SrAl3Ga (I-4m2)

This crystal was modelled from SrAl4 (I4/mmm) by replacing 25% of the Al by Ga in an ordered pattern.

How was it computed?
GPAW relaxed the cell in PBE, with GPAW's PBE PAW data sets, plane waves to 450 eV, Gaussian smearing of 0.1 eV. A copy was also relaxed with the machine-learned potential PET-OMat-S.

Computing times, on virtual CPUs of a shared server
Method | k-points | One run
PBE (GPAW) | 10×10×10 | 72 s on 2 CPUs
PET-OMat-S | n/a | under 1 s on 1 CPU
One run is the wall time to compute the 5-atom cell from scratch, at fixed geometry with those k-points, plus any analysis of its bands, orbitals and charges, which differs between methods.

The density of states is a broadened average over interpolated bands, and can be 20% or more from the value at the Fermi level itself.

What does the calculation predict?
Property | PBE | PET-OMat-S
Formation energy (eV/atom) | −0.262 | −0.273
Volume per atom (Å³) | 22.48 | 22.34
Density of states within 0.4 eV of E_F (states/eV per atom) | 0.26 | n/a

It has no band gap in PBE.

What is known of its stability?
At 0 K, PET-OMat-S finds it unstable against strain. Its PBE energy of mixing from SrAl4 and SrGa4 in the I4/mmm structure is +11 meV/atom.

Where are the atoms?
data_SrAl3Ga
_symmetry_space_group_name_H-M 'I-4m2'
_symmetry_Int_Tables_number 119
_cell_length_a 4.496
_cell_length_b 4.496
_cell_length_c 11.121
_cell_angle_alpha 90
_cell_angle_beta 90
_cell_angle_gamma 90
loop_
_atom_site_label
_atom_site_fract_x
_atom_site_fract_y
_atom_site_fract_z
Ga1 0.5 0 0.25
Al1 0 0.5 0.25
Al2 0 0 0.3825
Sr1 0 0 0